Crystal record: Pd2Ni6GeSi7 (Pm)

The starting structure is that of NiSi (Pnma), with 1/8 of the Si replaced by Ge and 1/4 of the Ni replaced by Pd in one ordered arrangement.

Method
Structure relaxed by PBEsol in the program VASP. Relaxed separately: the machine-learned potential MACE-MPA-0.

Computing times, on virtual CPUs of a shared Intel Xeon server
Method | k-points | One run
PBEsol (VASP) | 4×9×4 | 2.6 min on 4 CPUs
MS2 (VASP) | 4×9×4 | 7.2 min on 8 CPUs
MACE-MPA-0 | n/a | under 1 s on 1 CPU
One run is the wall time to compute the 16-atom cell from scratch, at fixed geometry with those k-points, plus any analysis of its bands, orbitals and charges, which differs between methods.

The properties listed below are for a state with no moment on Ni. The density of states is a broadened average over interpolated bands, and can be 20% or more from the value at the Fermi level itself. The k-mesh alone can make changes of about 3% in the density of states, so its trend here is hardly resolved.

Structure
The crystal is monoclinic (Pm). Its primitive cell in extended XYZ format, in Å:
16
Lattice="0 -0.6652 -7.7544 -3.3843 0 0 0 7.7409 0.0003" pbc="T T T"
Si -1.692 5.421 -0.901
Si 0 1.713 -6.743
Si -1.692 4.227 -5.44
Si 0 2.729 -2.414
Si -1.692 1.214 -4.774
Si 0 5.891 -2.862
Si -1.692 0.726 -1.587
Ni 0 4.011 -7.022
Ni 0 2.777 -4.653
Ni -1.692 4.281 -3.133
Ni 0 0.514 -3.144
Ni 0 6.988 -0.828
Ni -1.692 0.143 -7.027
Ge 0 6.292 -6.292
Pd -1.692 3.073 -0.708
Pd -1.692 6.606 -4.506

Stability
At 0 K, MACE-MPA-0 finds no imaginary vibration in a supercell of 64 atoms.

Properties
Property | PBEsol | MACE-MPA-0
Formation energy (eV/atom) | −0.552 | −0.478
Volume per atom (Å³) | 12.70 | 12.96
Bulk modulus (GPa) | n/a | 154
Density of states within 0.4 eV of E_F (states/eV per atom) | 0.29 | n/a

It has no band gap in PBEsol.